Relaxed structures: PtSi3P2

In PtSi3P2, every Si atom was replaced by Sn or Pb. Each began in the structure of PtSi3P2, and the atoms and the lattice relaxed within its symmetry.

PtSi3P2 (P1), relaxed in PBE (CP2K):
12
Lattice="4.893 -0.0002 -0.0005 -1.7125 5.2553 0.0006 -0.4964 -0.3843 8.113" pbc="T T T"
Pt 3.181 5.249 0.006
Si 2.188 3.166 0.6
P 3.349 1.357 1.323
Si 1.573 0.038 1.888
P 1.079 3.519 2.587
Si -0.696 2.226 3.219
P 0.497 0.437 3.887
Pt 2.666 3.549 4.527
Si 1.845 1.482 5.432
Si 1.234 4.771 6.122
Si -0.818 3.654 6.526
P 0.325 1.744 7.187

PtSn3P2 (P1), relaxed in PBE (CP2K):
12
Lattice="5.5105 -0.0709 0.0189 -2.0044 5.8197 -0.0371 -0.521 -0.4649 8.9772" pbc="T T T"
Pt -0.014 0.118 0.004
Sn 2.472 3.452 0.676
P 3.896 1.374 1.333
Sn 1.825 -0.058 2.063
P 1.324 3.823 3.004
Sn -0.819 2.411 3.561
P 0.483 0.318 4.311
Pt 2.936 3.958 4.902
Sn 1.92 1.707 5.978
Sn 1.465 5.309 6.719
Sn -1.023 3.966 7.221
P 0.251 1.771 8.045

PtPb3P2 (P1), relaxed in PBEsol (Quantum ESPRESSO):
12
Lattice="5.649 -0.1332 0.0014 -2.1166 5.8915 -0.052 -0.558 -0.4961 9.0635" pbc="T T T"
Pt -0.042 0.187 0.029
Pb 2.568 3.421 0.651
P 4.004 1.24 1.265
Pb -0.207 5.63 1.992
P 1.377 3.658 3.066
Pb -0.92 2.295 3.646
P 0.566 0.18 4.376
Pt 2.934 4.006 4.821
Pb 1.721 1.881 6.098
Pb 3.69 -0.315 6.669
Pb -1.104 4.103 7.269
P 0.04 1.761 8.227

PtPb3P2 (P1), relaxed in PBE (CP2K):
12
Lattice="5.7727 -0.1255 0.0216 -2.1528 5.9931 -0.0611 -0.5388 -0.5069 9.2427" pbc="T T T"
Pt -0.055 0.238 0.018
Pb 2.634 3.5 0.691
P 4.102 1.289 1.319
Pb -0.195 5.764 2.029
P 1.424 3.762 3.14
Pb -0.897 2.349 3.701
P 0.565 0.181 4.466
Pt 2.998 4.096 4.908
Pb 1.829 1.854 6.194
Pb 3.75 -0.394 6.855
Pb -1.119 4.137 7.416
P 0.134 1.795 8.381
